Relaxed structures from a DFT study of B on Ti's site in SrTiO3 (Pm-3m)

They can include metastable forms and reference structures, such as a clean host or a free molecule. Learned potentials proposed many of the starting structures, and made any amorphous part.

A periodic cell (BO78Sr26Ti25, charge +2, atomic moments summing to 0.9 μB), relaxed in r2SCAN:
130
Lattice="11.72 3.9067 0 0 11.72 -3.9067 3.9067 0 11.72" pbc="T T T"
O 7.813 9.74 -2
O 5.919 11.763 -1.975
O 9.736 11.766 -1.959
O 11.767 13.729 -2.004
O 2.064 7.824 -1.909
O 5.742 7.853 -1.93
Ti 1.982 9.602 -1.945
Ti 9.792 9.747 -1.928
Ti 5.86 9.784 -1.942
O 11.743 9.876 -1.872
O 3.864 9.997 -1.916
Ti 9.798 13.675 -1.942
O 7.791 13.79 -1.913
O 1.867 1.92 -0.167
O 1.913 9.977 -0.067
O 5.829 2 0.016
Sr 7.774 3.875 -0.029
O 2.055 5.739 0.023
O 5.756 5.829 -0.003
O 9.923 5.861 -0.003
Sr 3.946 7.777 0.038
Sr 7.802 7.84 -0.011
Sr 11.765 7.765 0.029
O 5.911 9.807 -0.003
O 9.727 9.784 0.002
Sr 7.83 11.708 0.005
Sr 11.68 11.695 0.029
O 9.827 13.692 -0.016
Sr 3.844 3.798 0.074
Sr 3.968 11.732 0.054
O 7.801 5.746 1.829
O 1.869 7.795 1.843
O 1.218 1.387 1.905
O 9.87 3.93 1.943
Ti 9.619 5.821 1.945
O 5.966 7.807 1.892
O 9.741 7.778 1.944
O 11.765 9.612 1.894
O 3.911 9.67 1.897
O 9.891 11.706 1.939
O 7.846 13.596 1.863
O 3.704 1.818 1.987
Ti 5.889 1.964 2.004
O 5.723 3.912 1.999
Ti 1.944 5.894 1.981
Ti 5.792 5.861 1.967
O 3.91 5.972 2.049
Ti 9.765 9.738 1.972
Ti 1.95 9.806 1.953
Ti 5.863 9.753 1.964
O 7.842 9.818 2.006
O 2.042 11.743 1.973
O 5.807 11.709 1.982
Ti 9.765 13.659 1.971
O 11.747 13.751 1.962
O 2.185 3.731 2.128
O 11.783 5.998 2.117
B 2.476 2.372 2.481
O 5.799 1.95 3.907
O 2.212 2.038 3.879
Sr 7.816 3.897 3.949
O 9.693 5.849 3.877
O 5.959 5.929 3.913
Sr 3.908 7.835 3.947
Sr 7.819 7.824 3.933
Sr 11.76 7.857 3.945
O 5.822 9.688 3.907
O 9.844 9.778 3.903
O 13.622 9.821 3.907
Sr 3.906 11.697 3.904
Sr 7.83 11.711 3.903
Sr 11.711 11.741 3.929
O 9.753 13.659 3.894
O 13.712 13.652 3.878
Sr 11.65 3.873 3.972
Sr 4.013 4.015 4.037
O 11.752 5.813 5.696
O 5.924 11.709 5.717
O 5.952 3.936 5.831
O 3.93 5.854 5.814
O 9.846 7.824 5.844
O 7.823 9.721 5.82
O 11.72 13.624 5.839
Ti 5.869 1.95 5.903
O 9.736 3.914 5.864
Ti 5.896 5.878 5.907
O 7.841 5.938 5.939
Ti 9.8 5.873 5.862
Ti 13.699 5.883 5.878
O 13.644 7.841 5.856
O 3.909 9.839 5.903
Ti 5.867 9.767 5.868
Ti 9.772 9.777 5.881
O 11.733 9.842 5.928
Ti 13.673 9.777 5.888
O 9.717 11.732 5.878
O 13.736 11.742 5.875
Ti 9.739 13.676 5.876
Ti 13.65 13.665 5.873
O 3.93 2.027 5.983
O 5.832 7.852 5.967
Sr 15.58 15.596 7.739
O 5.993 2.005 7.757
Sr 3.91 3.906 7.823
Sr 7.843 3.895 7.813
Sr 11.715 3.911 7.815
O 5.801 5.881 7.828
O 9.889 5.902 7.801
O 13.536 5.906 7.783
Sr 3.879 7.787 7.806
Sr 7.875 7.788 7.798
Sr 11.723 7.833 7.835
O 9.72 9.766 7.818
O 13.744 9.791 7.822
Sr 11.719 11.727 7.836
Sr 7.826 11.77 7.813
O 13.63 13.707 7.809
O 5.898 9.984 7.872
O 3.885 1.892 9.577
O 5.782 3.908 9.711
O 9.856 3.922 9.72
O 13.6 3.927 9.734
O 7.816 5.8 9.667
Ti 5.845 1.892 9.754
O 7.833 2.028 9.764
Ti 5.882 5.746 9.783
Ti 9.765 5.843 9.79
Ti 13.678 5.854 9.765
O 13.755 7.84 9.765
O 11.72 5.973 9.88

A periodic cell (BO36Sr12Ti11, charge -1), relaxed in r2SCAN:
60
Lattice="3.9067 7.8133 3.9067 3.9067 3.9067 -7.8133 -3.9067 7.8133 -3.9067" pbc="T T T"
O 1.964 11.591 -9.752
O 2.052 13.772 -7.972
Sr 0.122 11.814 -7.879
Sr 0.04 7.824 -7.771
O 1.994 9.669 -7.799
O -0.002 9.796 -6.008
O 1.963 11.722 -5.991
O 1.843 7.817 -5.85
O 5.801 11.677 -5.917
O 3.884 13.656 -5.869
O 1.936 15.613 -5.906
Ti 1.965 5.882 -5.802
O 3.755 5.86 -5.837
O 3.906 9.653 -5.826
Ti -1.896 9.789 -5.847
Ti 1.964 9.753 -5.841
Ti 1.993 13.694 -5.814
O 3.889 17.568 -5.834
O -1.933 9.765 -4.057
O 1.861 13.628 -3.974
Sr 0.041 3.918 -3.867
O -1.921 5.851 -3.924
O 1.802 5.887 -3.908
Sr 3.97 7.779 -3.929
O 1.806 9.796 -3.919
O 5.86 9.757 -3.922
Sr 3.933 11.732 -3.88
O 5.834 13.65 -3.933
Sr -0.066 7.907 -3.783
Sr -0.023 11.684 -3.843
Sr -3.743 7.972 -3.742
O 1.958 3.911 -2.061
O 3.893 5.887 -2.103
O 3.831 13.629 -2.076
O 3.839 9.723 -2.041
O 1.904 11.706 -1.967
O 5.774 11.698 -1.964
O 1.946 15.605 -2.041
O 0.014 5.767 -1.906
Ti 1.973 5.846 -1.942
Ti -1.866 5.9 -1.865
O 1.825 7.815 -1.946
Ti 1.999 9.787 -1.912
Ti 5.906 9.79 -1.922
O -0.159 9.863 -1.856
O -1.859 11.565 -1.86
O -0.015 13.667 -1.947
Ti 1.984 13.696 -1.907
B -1.381 10.34 -1.381
O 5.74 9.726 -0.075
O 1.992 5.747 0
Sr 3.933 7.826 0.027
Sr -0.012 7.873 -0.012
O 1.942 9.747 -0.022
Sr 0.123 3.817 0.122
Sr 0.149 11.875 0.148
O 3.88 9.74 1.925
O 1.914 11.669 1.91
Ti 2.004 5.925 2.005
Ti 2.001 9.802 2.002

A periodic cell (BO78Sr26Ti25, charge -1), relaxed in r2SCAN:
130
Lattice="11.72 3.9067 0 0 11.72 -3.9067 3.9067 0 11.72" pbc="T T T"
O 3.901 9.645 -1.991
Ti 5.856 9.787 -1.954
O 7.782 9.838 -1.966
O 1.961 11.578 -1.96
O 5.711 11.739 -1.959
O 9.769 11.713 -1.962
O 7.746 13.63 -2.025
Ti 9.806 13.691 -1.953
O 1.868 7.738 -1.914
Ti 1.982 9.798 -1.946
Ti 9.783 9.774 -1.929
O 11.685 13.663 -1.933
O 1.937 1.97 -0.151
O 5.72 1.948 -0.003
Sr 3.876 3.886 0.048
Sr 7.814 3.921 -0.002
O 1.982 5.733 0.015
O 5.773 5.872 -0.029
O 9.759 5.88 -0.041
Sr 3.918 7.832 -0.002
Sr 7.808 7.833 0
O 1.977 9.681 0.004
O 5.825 9.742 -0.023
O 9.731 9.75 -0.014
Sr 7.821 11.727 0.006
Sr 11.723 11.729 0.001
Sr 3.881 11.792 -0.043
O 9.69 13.666 -0.027
Sr 0.11 0.124 0.108
Sr 11.828 7.721 0.114
O 1.993 11.738 1.83
O 5.806 3.909 1.923
O 9.687 3.887 1.927
O 7.742 5.828 1.853
O 5.873 7.825 1.938
O 9.641 7.826 1.948
O 11.723 9.627 1.928
Ti 1.955 9.832 1.932
Ti 5.859 9.797 1.948
O 7.796 9.848 1.932
O 5.775 11.72 1.866
O 9.85 11.712 1.927
O 7.815 13.613 1.949
Ti 9.79 13.694 1.941
O 11.716 13.724 1.879
Ti 5.886 1.991 1.976
Ti 1.98 5.911 1.992
O 3.882 5.893 1.992
Ti 5.889 5.888 1.954
Ti 9.781 5.88 1.98
O 11.564 5.87 1.971
O 1.873 7.766 1.953
O 3.882 9.705 1.975
Ti 9.777 9.764 1.96
O 3.74 2.056 2.053
O 2.063 3.763 2.055
B 2.527 2.542 2.529
O 2.048 2.072 3.747
Sr 11.83 4.018 3.796
O 5.864 1.989 3.874
Sr 7.835 3.926 3.918
O 5.898 5.857 3.897
O 9.625 5.861 3.902
Sr 7.809 7.84 3.91
Sr 11.757 7.801 3.882
Sr 3.92 7.858 3.916
O 13.648 9.745 3.909
O 5.866 9.788 3.877
O 9.761 9.775 3.892
Sr 3.916 11.741 3.918
Sr 7.818 11.732 3.909
Sr 11.714 11.75 3.919
O 9.817 13.674 3.88
O 13.608 13.704 3.877
Sr 4.064 4.069 4.051
O 11.732 5.835 5.701
O 3.892 2.013 5.817
O 9.721 3.908 5.841
O 3.902 5.871 5.838
O 5.857 7.816 5.799
O 9.782 7.817 5.847
O 3.89 9.741 5.8
O 7.808 9.765 5.848
O 5.824 11.695 5.837
O 9.779 11.724 5.832
O 13.651 11.731 5.819
Ti 5.876 1.961 5.883
O 5.9 3.917 5.867
Ti 5.894 5.914 5.903
O 7.812 5.891 5.924
Ti 9.782 5.876 5.856
Ti 13.698 5.927 5.891
O 13.651 7.824 5.862
Ti 5.854 9.803 5.868
Ti 9.758 9.792 5.872
O 11.715 9.779 5.861
Ti 13.66 9.814 5.881
Ti 9.746 13.686 5.867
O 11.701 13.693 5.912
Ti 13.68 13.715 5.871
O 5.83 1.884 7.736
O 13.605 5.827 7.74
Sr 3.921 3.942 7.841
Sr 7.825 3.918 7.815
Sr 11.706 3.917 7.818
O 5.805 5.902 7.8
O 9.839 5.853 7.781
Sr 3.908 7.834 7.819
Sr 7.826 7.836 7.817
Sr 11.705 7.844 7.824
O 5.82 9.69 7.788
O 9.764 9.777 7.799
O 13.676 9.793 7.802
Sr 11.709 11.733 7.812
O 13.682 13.659 7.796
Sr 7.704 11.835 7.902
O 5.886 3.901 9.637
O 7.813 1.919 9.654
O 3.867 1.992 9.668
O 9.725 3.903 9.746
O 13.68 3.911 9.74
O 7.805 5.889 9.687
O 9.815 7.807 9.73
O 13.573 7.81 9.694
Ti 5.865 1.996 9.785
O 11.702 5.804 9.779
Ti 5.865 5.877 9.791
Ti 9.765 5.87 9.778
Ti 13.675 5.882 9.807
O 15.601 9.689 9.789

A periodic cell (BO36Sr12Ti11, charge +3), relaxed in HSE06:
60
Lattice="3.9067 7.8133 3.9067 3.9067 3.9067 -7.8133 -3.9067 7.8133 -3.9067" pbc="T T T"
O 1.384 13.242 -10.273
O 0.077 9.853 -9.78
O 2.114 13.641 -7.937
Sr 3.88 7.783 -7.824
O 1.948 9.899 -7.847
Sr -0.038 11.699 -7.788
Sr 4.026 15.678 -7.687
Ti -2.021 9.686 -6.032
Ti 1.802 5.777 -5.934
O 4.038 5.941 -5.946
O 1.937 7.794 -5.926
Ti 1.887 9.717 -5.85
Ti 5.838 13.518 -5.881
O 0.035 13.635 -5.929
O 2 15.637 -5.893
O 1.985 3.907 -5.812
O -1.887 7.817 -5.844
O 3.962 9.614 -5.849
O -0.009 9.794 -5.798
O 2.038 11.712 -5.842
Ti 1.97 13.612 -5.829
O 3.937 13.684 -5.826
O 1.976 5.877 -3.92
Sr 3.947 7.734 -3.941
Sr 0.034 7.788 -3.95
O 1.932 9.733 -3.886
O 5.869 9.806 -3.888
Sr -0.043 11.629 -3.872
Sr 3.843 11.637 -3.929
O 5.882 13.59 -3.923
O 1.938 13.683 -3.921
Sr 3.863 15.556 -3.91
O 1.988 17.536 -3.906
O -1.918 5.946 -3.845
O -2.193 9.809 -3.751
O 1.89 3.884 -1.957
Ti 1.951 5.807 -2.019
Ti 5.871 9.728 -2.048
O 3.917 13.615 -1.984
O -1.894 3.889 -1.908
Ti -1.924 5.645 -1.926
O -0.022 5.995 -1.935
O 1.99 7.804 -1.889
O -0.129 9.709 -1.887
Ti 1.984 9.703 -1.931
O 3.903 9.781 -1.935
O 1.916 11.726 -1.914
Ti 1.868 13.63 -1.944
O 0.029 13.722 -1.921
O -1.68 11.571 -1.711
B -1.368 10.206 -1.395
Sr 3.887 7.725 -0.067
O 2.003 5.719 0.042
Sr 0.028 7.777 0.028
O 1.93 9.775 0.009
Sr 3.904 11.654 -0.048
Ti 1.919 5.761 1.911
O 1.909 7.744 1.906
O 3.899 9.677 1.882
Sr 3.827 7.734 3.809

A periodic cell (BO36Sr12Ti11, charge +2, net moment 1 μB), relaxed in HSE06:
60
Lattice="3.9067 7.8133 3.9067 3.9067 3.9067 -7.8133 -3.9067 7.8133 -3.9067" pbc="T T T"
O 0.086 9.822 -9.824
O 1.196 13.116 -9.77
B 2.475 14.073 -9.23
O 1.97 9.91 -7.898
O 2.14 5.838 -7.813
O 2.23 13.786 -7.83
Sr -0.069 11.636 -7.726
Sr 4.001 15.667 -7.692
O 1.932 7.803 -5.952
O 0.031 13.632 -5.978
O 2.037 3.934 -5.906
Ti 1.784 5.789 -5.873
O 3.958 9.607 -5.886
Ti -1.998 9.682 -5.859
Ti 1.917 9.704 -5.866
O 0.04 9.803 -5.93
O 2.071 11.722 -5.904
O 5.801 11.658 -5.865
Ti 5.837 9.668 -5.821
Ti 5.869 13.529 -5.83
Ti 1.986 13.603 -5.828
O 1.972 15.649 -5.835
O 4.002 5.983 -5.697
O 3.965 13.721 -5.712
O -2.005 9.735 -4.121
O 2.001 2.003 -4.003
O 1.92 5.9 -3.963
O -1.904 6.007 -3.875
Sr 0.007 7.855 -3.9
O 5.846 9.74 -3.93
O 1.911 9.764 -3.92
Sr -0.059 11.587 -3.859
Sr 3.853 11.633 -3.918
O 1.882 13.595 -3.934
Sr 3.873 15.586 -3.891
Sr 3.921 7.832 -3.83
O 3.9 13.571 -2.052
O 2.025 15.579 -2.098
O -1.835 3.894 -1.958
O 1.863 3.944 -2.048
Ti 1.967 5.818 -1.973
Ti 1.866 13.645 -1.953
Ti -1.881 5.649 -1.934
O -0.02 6.038 -1.95
O 2.01 7.828 -1.929
O -0.215 9.621 -1.916
Ti 1.991 9.731 -1.892
Ti 5.924 9.729 -1.927
O 3.873 9.822 -1.945
O 1.853 11.706 -1.89
O 0.011 13.725 -1.911
O -1.735 11.532 -1.807
Sr 0.091 3.82 0.022
O 2.011 5.744 0.002
Sr 3.919 7.734 -0.029
Sr 0.059 7.775 0.036
O 1.865 9.749 0.006
Sr 3.938 11.633 -0.016
O 3.887 9.65 1.792
Sr 3.861 7.739 3.848

A periodic cell (BO36Sr12Ti11, charge +1), relaxed in HSE06:
60
Lattice="3.9067 7.8133 3.9067 3.9067 3.9067 -7.8133 -3.9067 7.8133 -3.9067" pbc="T T T"
O 0.07 9.778 -9.817
O 1.206 13.03 -9.732
B 2.348 13.981 -9.254
O 1.978 9.889 -7.895
O 2.09 5.865 -7.831
Sr -0.031 11.718 -7.808
O 2.175 13.863 -7.774
O 0.054 9.834 -5.996
O 0.012 13.613 -5.962
O 2.048 3.93 -5.942
Ti 1.838 5.794 -5.876
O 1.901 7.812 -5.921
O 3.945 9.6 -5.86
Ti -1.974 9.7 -5.897
Ti 1.917 9.729 -5.902
O 2.089 11.728 -5.921
Ti 1.99 13.627 -5.875
Ti 5.852 9.645 -5.824
O 5.779 11.649 -5.836
O 1.936 15.649 -5.763
O 3.914 5.998 -5.676
O 3.953 13.736 -5.728
O -1.894 9.783 -4.175
O 1.984 2.06 -4.019
O 1.847 5.88 -3.935
O -1.901 6.035 -3.865
Sr 3.919 7.792 -3.863
Sr -0.009 7.866 -3.899
O 5.851 9.69 -3.922
O 1.866 9.785 -3.908
Sr -0.058 11.594 -3.874
Sr 3.87 11.642 -3.93
O 1.88 13.565 -3.911
Sr 3.905 15.582 -3.904
O 2.047 15.583 -2.122
O -1.809 3.893 -1.997
O 1.823 3.954 -2.048
Ti -1.873 5.651 -1.953
Ti 1.943 5.805 -1.986
O 3.857 9.839 -1.968
O 3.905 13.549 -2.047
Ti 1.895 13.651 -1.994
O -0.028 6.078 -1.94
O 2.016 7.829 -1.943
O -0.269 9.568 -1.86
Ti 1.993 9.727 -1.921
Ti 5.928 9.727 -1.937
O 1.827 11.702 -1.865
O 0.005 13.727 -1.903
O -1.782 11.502 -1.847
O 1.997 5.751 0.021
Sr 3.907 7.724 -0.035
Sr 0.065 7.759 0.023
O 1.879 9.718 0.01
Sr 3.933 11.643 -0.046
Sr 0.022 15.605 -0.016
Sr 0.137 3.74 0.105
Sr 0.085 11.735 0.061
O 3.895 9.617 1.827
Ti 1.972 9.614 1.97

A periodic cell (BO36Sr12Ti11, charge -1), relaxed in HSE06:
60
Lattice="3.9067 7.8133 3.9067 3.9067 3.9067 -7.8133 -3.9067 7.8133 -3.9067" pbc="T T T"
Sr 0.016 11.746 -11.656
O 0.032 9.908 -9.758
O 1.847 7.873 -9.72
Ti 1.907 9.693 -9.707
B 1.403 13.027 -9.21
O 1.846 13.474 -7.973
Sr 3.799 15.513 -7.915
O 1.985 9.852 -7.83
Sr 3.866 11.729 -7.849
Sr -0.143 11.543 -7.681
O 2.081 15.607 -6.064
O 3.913 13.563 -5.96
O 0.06 6.077 -5.851
O 2.223 7.82 -5.949
O 0.047 9.62 -5.929
O 3.92 10.017 -5.874
O 1.843 3.959 -5.781
O 4.078 5.635 -5.77
Ti 1.872 5.855 -5.812
O 5.736 7.996 -5.778
Ti -1.999 9.726 -5.819
Ti 1.969 9.723 -5.827
Ti 5.819 9.743 -5.846
O 1.809 11.733 -5.792
Ti 1.909 13.614 -5.793
O -1.904 9.841 -4.073
O 1.996 9.695 -3.95
O 2.027 13.772 -3.969
O 1.967 17.492 -3.995
Sr -0.007 3.912 -3.881
O -1.953 5.888 -3.922
O 1.979 5.975 -3.919
Sr 3.933 7.733 -3.929
O 5.944 9.967 -3.935
Sr 3.918 11.706 -3.905
O 5.895 13.634 -3.911
Sr 3.893 15.614 -3.914
Sr -0.107 7.935 -3.776
Sr -0.11 11.636 -3.826
O 2.028 3.948 -2.062
O 0.003 2.119 -1.979
O -0.01 5.862 -1.998
O 3.991 9.655 -2.038
Ti 5.833 9.726 -1.981
O 0.189 9.938 -1.98
O 2.192 11.791 -2.034
O 0.056 13.562 -2.023
O 1.824 15.625 -1.968
Ti 1.919 5.879 -1.933
O 3.923 5.975 -1.946
O 1.904 7.836 -1.882
O -1.931 7.975 -1.932
Ti 1.937 9.777 -1.942
Ti 1.899 13.668 -1.896
O 1.94 5.83 -0.04
Sr 3.899 7.819 -0.021
O 2.043 9.902 -0.014
Sr 0.113 3.795 0.082
O 2.134 7.904 1.836
Ti 1.959 9.716 1.939

A periodic cell (BO36Sr12Ti11, net moment 1 μB), relaxed in HSE06:
60
Lattice="3.9067 7.8133 3.9067 3.9067 3.9067 -7.8133 -3.9067 7.8133 -3.9067" pbc="T T T"
O 1.887 7.867 -9.68
Ti 1.9 9.686 -9.723
O 0.032 9.885 -9.735
B 1.389 13.029 -9.252
O 1.82 13.426 -7.993
Sr 3.836 11.745 -7.861
Sr 3.78 15.502 -7.927
Sr 3.872 3.904 -7.769
O 1.987 9.888 -7.832
Sr -0.139 11.565 -7.662
O 2.065 15.612 -6.068
Ti -2.026 9.684 -5.972
O 3.906 13.593 -5.954
O 2.197 7.806 -5.912
O 0.062 9.6 -5.928
Ti 5.803 9.736 -5.884
O 3.92 9.983 -5.889
O 1.866 3.937 -5.768
O 4.07 5.656 -5.811
Ti 1.882 5.829 -5.845
O 0.063 6.042 -5.823
Ti 1.955 9.719 -5.839
O 1.838 11.745 -5.754
Ti 1.903 13.626 -5.781
O -2.041 7.839 -5.709
O 5.768 8.001 -5.742
O -1.896 10.106 -4.087
Sr 3.939 7.716 -3.954
O 2.005 5.871 -3.873
O 2.018 9.693 -3.94
O 5.922 9.965 -3.911
Sr 3.914 11.703 -3.936
O 5.881 13.629 -3.889
O 2.02 13.823 -3.941
Sr 3.927 15.591 -3.93
O 1.974 17.474 -3.938
Sr -0.073 7.92 -3.831
Sr -0.042 11.702 -3.836
O 0.008 2.055 -1.992
O 0.007 5.86 -1.983
O -1.938 8.012 -2.043
O 3.992 9.663 -1.987
Ti 5.826 9.725 -2.047
Ti 1.93 9.797 -1.973
O 0.185 9.909 -1.997
O 2.164 11.783 -2.048
O 0.068 13.61 -2.001
O 2.047 3.852 -1.929
Ti 1.911 5.938 -1.941
O 3.927 5.954 -1.925
O 1.917 7.815 -1.897
Ti 1.904 13.656 -1.883
Sr 0.056 3.845 0.048
O 1.957 5.845 -0.023
Sr 3.862 7.807 -0.035
O 2.023 9.896 -0.011
Sr 3.882 11.734 -0.002
O 1.957 13.634 -0.001
O 2.095 7.904 1.864
Ti 1.937 9.71 1.904

A periodic cell (BO36Sr12Ti11, charge +3), relaxed in DD-RSH-CAM:
60
Lattice="3.9067 7.8133 3.9067 3.9067 3.9067 -7.8133 -3.9067 7.8133 -3.9067" pbc="T T T"
O 1.382 13.261 -10.273
O 0.071 9.843 -9.778
O 2.118 13.664 -7.936
Sr 3.887 7.787 -7.815
O 1.952 9.88 -7.85
Sr -0.04 11.694 -7.777
O 4.041 5.948 -5.958
Ti -2.018 9.688 -6.038
Ti 1.799 5.779 -5.93
O 1.932 7.791 -5.919
O 2.025 11.711 -5.858
O 0.032 13.64 -5.929
O 1.999 15.636 -5.889
O 1.985 3.905 -5.817
O -1.892 7.815 -5.843
O 3.964 9.622 -5.843
Ti 1.892 9.717 -5.849
O -0.009 9.783 -5.808
Ti 1.973 13.618 -5.825
O 3.934 13.672 -5.832
Sr 0.047 7.782 -3.952
O 1.973 5.865 -3.919
Sr 3.95 7.726 -3.947
O 1.923 9.738 -3.891
O 5.875 9.802 -3.884
Sr -0.05 11.622 -3.867
Sr 3.844 11.635 -3.931
O 5.874 13.59 -3.921
O 1.942 13.676 -3.926
Sr 3.859 15.556 -3.909
O 1.981 17.543 -3.909
O -1.922 5.937 -3.85
O -2.203 9.817 -3.744
O 1.899 3.88 -1.964
Ti 1.954 5.806 -2.012
Ti 5.869 9.727 -2.043
O 3.916 13.623 -1.982
O -1.903 3.88 -1.915
Ti -1.924 5.64 -1.927
O -0.024 5.975 -1.937
O 1.972 7.804 -1.899
O -0.129 9.733 -1.872
Ti 1.989 9.71 -1.93
O 3.898 9.773 -1.942
O 1.923 11.726 -1.917
Ti 1.873 13.629 -1.947
O 0.034 13.718 -1.923
O -1.682 11.581 -1.708
B -1.366 10.225 -1.388
Sr 3.887 7.723 -0.066
Sr 3.905 11.653 -0.053
O 2.002 5.724 0.044
Sr 0.031 7.777 0.03
O 1.935 9.763 0.007
Sr 0.12 11.773 0.121
Ti 1.928 5.775 1.921
O 1.919 7.74 1.914
Ti 1.935 9.614 1.935
O 3.901 9.679 1.885
Sr 3.832 7.739 3.81

A periodic cell (BO36Sr12Ti11, charge +2, net moment 1 μB), relaxed in DD-RSH-CAM:
60
Lattice="3.9067 7.8133 3.9067 3.9067 3.9067 -7.8133 -3.9067 7.8133 -3.9067" pbc="T T T"
O 0.079 9.821 -9.817
O 1.185 13.148 -9.767
B 2.479 14.099 -9.207
O 1.973 9.89 -7.895
O 2.119 5.828 -7.812
O 2.227 13.801 -7.821
Sr -0.072 11.629 -7.713
Sr 4.006 15.67 -7.693
O 0.03 13.646 -5.973
O 2.032 3.933 -5.892
Ti 1.776 5.793 -5.871
O 1.931 7.799 -5.946
O 3.959 9.62 -5.869
Ti -1.998 9.677 -5.874
Ti 1.92 9.701 -5.867
O 0.043 9.786 -5.941
O 2.056 11.721 -5.912
O 5.814 11.652 -5.867
Ti 5.842 9.686 -5.822
Ti 5.872 13.532 -5.83
Ti 1.987 13.608 -5.827
O 1.981 15.651 -5.831
O 4.002 6.001 -5.708
O 3.963 13.698 -5.727
O -1.988 9.741 -4.151
O 1.921 5.898 -3.962
O -1.913 5.988 -3.877
Sr 0.003 7.856 -3.9
O 1.906 9.758 -3.92
O 5.856 9.752 -3.928
Sr -0.065 11.58 -3.856
Sr 3.85 11.638 -3.919
O 1.896 13.601 -3.933
Sr 3.865 15.58 -3.891
Sr 3.931 7.83 -3.83
O 1.878 3.942 -2.055
O 2.011 15.569 -2.09
O -1.849 3.886 -1.957
Ti 1.973 5.815 -1.976
O -0.02 6.015 -1.957
O 3.87 9.811 -1.955
Ti 1.87 13.638 -1.959
O 3.897 13.58 -2.046
Ti -1.884 5.643 -1.933
O 1.988 7.827 -1.933
O -0.22 9.649 -1.896
Ti 2.003 9.735 -1.89
Ti 5.924 9.728 -1.934
O 1.865 11.7 -1.899
O 0.012 13.711 -1.915
O -1.736 11.544 -1.795
O 5.904 9.812 -0.104
Sr 0.102 3.816 0.025
O 2.006 5.742 0.003
Sr 3.923 7.736 -0.03
Sr 0.06 7.771 0.035
O 1.878 9.743 0.003
Sr 3.945 11.628 -0.018
O 3.885 9.658 1.802
Sr 3.864 7.745 3.841

A periodic cell (BO36Sr12Ti11, charge +1), relaxed in DD-RSH-CAM:
60
Lattice="3.9067 7.8133 3.9067 3.9067 3.9067 -7.8133 -3.9067 7.8133 -3.9067" pbc="T T T"
O 0.075 9.788 -9.815
O 1.191 13.069 -9.727
B 2.328 14 -9.237
O 1.981 9.877 -7.898
O 2.08 5.848 -7.831
Sr -0.028 11.721 -7.802
O 2.158 13.872 -7.761
O 0.054 9.815 -6.002
O 0.012 13.638 -5.955
O 2.037 3.934 -5.923
Ti 1.834 5.797 -5.868
O 1.907 7.812 -5.927
O 3.948 9.626 -5.852
Ti -1.973 9.698 -5.913
Ti 1.913 9.719 -5.904
O 2.065 11.729 -5.927
Ti 1.993 13.625 -5.87
Ti 5.849 9.671 -5.819
O 5.803 11.65 -5.849
O 1.959 15.653 -5.77
O 3.899 6.012 -5.678
O 3.954 13.707 -5.743
O -1.894 9.779 -4.204
O 1.983 2.047 -4.025
O 1.852 5.884 -3.932
O -1.906 6.017 -3.862
Sr 3.928 7.792 -3.869
Sr -0.007 7.868 -3.892
O 5.86 9.714 -3.92
O 1.863 9.784 -3.909
Sr -0.071 11.579 -3.858
Sr 3.868 11.647 -3.934
O 1.896 13.576 -3.913
Sr 3.896 15.567 -3.898
O 1.851 3.955 -2.06
O 2.026 15.575 -2.116
O -1.836 3.878 -1.993
Ti -1.87 5.631 -1.95
Ti 1.952 5.803 -1.986
O 3.862 9.822 -1.973
Ti 1.894 13.642 -1.997
O 3.904 13.564 -2.043
O -0.03 6.045 -1.943
O 1.989 7.832 -1.941
Ti 2.021 9.726 -1.918
Ti 5.948 9.723 -1.944
O 1.848 11.696 -1.875
O 0.01 13.704 -1.91
O -0.294 9.596 -1.841
O -1.8 11.518 -1.83
O 1.994 5.747 0.02
Sr 3.915 7.719 -0.036
Sr 0.067 7.764 0.018
O 1.89 9.72 0.003
Sr 3.945 11.641 -0.043
Sr 0.081 11.723 0.049
Sr 0.029 15.611 -0.017
Sr 0.155 3.729 0.118
O 3.892 9.635 1.823
Ti 1.977 9.62 1.969

A periodic cell (BO36Sr12Ti11, charge -1), relaxed in DD-RSH-CAM:
60
Lattice="3.9067 7.8133 3.9067 3.9067 3.9067 -7.8133 -3.9067 7.8133 -3.9067" pbc="T T T"
Sr 0.013 11.744 -11.649
O 0.032 9.882 -9.758
O 1.87 7.867 -9.733
Ti 1.908 9.682 -9.708
O 1.949 11.874 -9.72
B 1.388 13.019 -9.192
O 1.838 13.473 -7.969
Sr 3.865 11.731 -7.852
Sr 3.78 15.494 -7.928
O 2 5.837 -7.815
O 1.978 9.834 -7.836
Sr -0.14 11.546 -7.674
O 2.06 15.609 -6.055
O 3.909 13.584 -5.958
O 0.058 6.051 -5.862
O 2.211 7.821 -5.938
O 0.049 9.639 -5.929
O 3.917 10.006 -5.878
O 1.859 3.962 -5.791
O 4.075 5.636 -5.754
Ti 1.862 5.857 -5.807
O 5.755 8.026 -5.792
Ti -2.003 9.719 -5.832
Ti 1.972 9.729 -5.833
Ti 5.817 9.765 -5.843
O 1.837 11.735 -5.805
Ti 1.903 13.611 -5.784
O -1.913 9.825 -4.098
O 2.007 9.715 -3.955
O 2.02 13.762 -3.968
O 1.978 17.506 -3.995
Sr -0.01 3.91 -3.882
O -1.948 5.908 -3.922
O 1.975 5.958 -3.919
Sr 3.936 7.729 -3.936
O 5.934 9.958 -3.928
Sr 3.92 11.709 -3.903
Sr 3.894 15.608 -3.909
Sr -0.118 7.949 -3.766
Sr -0.126 11.623 -3.82
O 2.009 3.947 -2.059
O 0.001 2.095 -1.99
O -0.011 5.886 -1.992
O 3.994 9.678 -2.033
Ti 5.839 9.731 -1.983
O 0.217 9.921 -1.986
O 2.169 11.793 -2.021
O 0.058 13.584 -2.017
O 1.843 15.624 -1.987
Ti 1.922 5.881 -1.935
O 3.922 5.963 -1.949
O 1.931 7.832 -1.9
Ti 1.956 9.77 -1.944
Ti 1.901 13.674 -1.894
O 1.949 5.847 -0.039
Sr 3.896 7.821 -0.019
O 2.045 9.885 -0.013
Sr 0.127 3.786 0.095
O 2.11 7.91 1.847
Ti 1.96 9.722 1.935
